Monoclinic Sb2Fe4O9 from first principles

The starting structure is that of Mg4Ta2O9 (P-3c1), with Mg replaced by Fe, and Ta replaced by Sb.

VASP relaxed the atoms and the lattice in PBE+U, with PBE PAW potentials (O, Fe_pv, Sb), a 520 eV cutoff, Gaussian smearing of 0.05 eV, U = 5.3 eV on Fe d and 5×5×2 k-points along the computed cell's own vectors. r2SCAN was run once at that geometry, with no U, from the same starting spins. The spins are collinear and spin–orbit coupling is left out, so no moment has an orbital part. An atom's moment is the part within a sphere round it, so the atoms' moments needn't add up to the cell's. In a test, such moments on V to Ni lay typically 0.2 to 0.4 μB from measured ordered moments. In a test, a search of spin orders like the one below ended with antiparallel spins for three in four known antiferromagnets, and with parallel ones for seven in eight ferromagnets.

Computing times, on virtual CPUs of a shared Intel Xeon server
Method | k-points | Work | Runs | Total CPU time
PBE+U (VASP) | 5×5×2 | 1 cell of 30 atoms, relaxed | 23 | 46 h
r2SCAN (VASP) | 5×5×2 | 1 cell of 30 atoms, fixed geometry | 1 | 16 h
A total includes any relaxation, mostly from another method's geometry, and further runs for band edges, spin states, other properties or references, whose cells and meshes can differ.

The PBE+U formation energy is against the pure elements, each relaxed by the same method but with no U on Fe. It includes the fitted corrections of Wang et al. (2021) that the Materials Project uses: −0.687 eV for each O and −2.256 eV for each Fe. In a test on known compounds, such values lay typically 0.05 eV per atom from measured enthalpies, and over 0.18 in one case of ten. It doesn't show whether the crystal is stable against other compounds.

The crystal is monoclinic (Cc). Its 30-atom cell in JSON:
{"lattice_angstrom": [[5.3527, 0.0153, -0.0477], [-2.6631, 4.6126, 0.0], [-0.1268, -0.0731, 14.3277]], "species": ["O", "O", "O", "O", "O", "O", "O", "O", "O", "O", "O", "O", "O", "O", "O", "O", "O", "O", "Fe", "Fe", "Fe", "Fe", "Fe", "Fe", "Fe", "Fe", "Sb", "Sb", "Sb", "Sb"], "fractional": [[0.2783, 0.2795, 0.7491], [0.0007, 0.7192, 0.7527], [0.72, 0.0017, 0.7471], [0.72, 0.7174, 0.2471], [0.0007, 0.2805, 0.2527], [0.2783, 0.9979, 0.2491], [0.6795, 0.6381, 0.5887], [0.3389, 0.0086, 0.5883], [0.9688, 0.3081, 0.5825], [0.0292, 0.3571, 0.911], [0.3267, 0.9894, 0.9159], [0.6526, 0.6965, 0.9114], [0.3389, 0.3293, 0.0883], [0.6795, 0.0405, 0.0887], [0.9688, 0.6598, 0.0825], [0.0292, 0.6712, 0.411], [0.6526, 0.9552, 0.4114], [0.3267, 0.3363, 0.4159], [0.3336, 0.6713, 0.0165], [0.6688, 0.321, 0.4829], [0.6688, 0.3469, 0.9829], [0.3336, 0.6614, 0.5165], [0.3331, 0.6692, 0.8112], [0.6607, 0.3257, 0.6879], [0.6607, 0.334, 0.1879], [0.3331, 0.663, 0.3112], [0.0032, 0.9936, 0.3547], [0.9991, 0.004, 0.1447], [0.9991, 0.9942, 0.6447], [0.0032, 0.0086, 0.8547]]}

Spin moments in μB, in the same order of atoms:
PBE+U: 0.05 0.05 0.05 0.05 0.05 0.05 0.06 0.06 0.06 0.06 0.06 0.06 0.06 0.06 0.06 0.06 0.06 0.06 3.76 3.76 3.76 3.76 3.75 3.75 3.75 3.75 0.02 0.02 0.02 0.02
r2SCAN: 0.09 0.09 0.08 0.08 0.09 0.09 0.12 0.11 0.10 0.11 0.10 0.11 0.11 0.12 0.10 0.11 0.11 0.10 3.69 3.69 3.70 3.69 3.69 3.68 3.68 3.69 0.00 0.00 0.00 0.00

Property | Method and value
Net spin moment of the 30-atom cell | PBE+U gives 32.00 μB, r2SCAN gives 32.20 μB
Formation energy | PBE+U gives −1.719 eV/atom
Volume | PBE+U gives 11.81 Å³ per atom

In PBE+U the state given has parallel spins, and a gap at the computed k-points. Its spins started with sizes of 5 μB on Fe. The crystal was first relaxed from a start with parallel spins, and two other patterns of signs were then tried at that geometry. The first state was taken further. The nearest other had antiparallel spins that cancel, and lay 23 meV per atom of Fe above it. An order that wasn't tried may lie lower. While the symmetry was kept, the lowest of these states had partly filled d levels and no gap. So it was relaxed again with no symmetry, which lets the d orbitals fill otherwise. That lowered it by 110 meV per atom, and gave the structure and values here. The orders weren't compared again. Any distortions of under 0.02 Å were then averaged out. The crystal started in the space group P-3c1 and ended in Cc. That change may belong to this one state at 0 K, and need not be seen in a sample.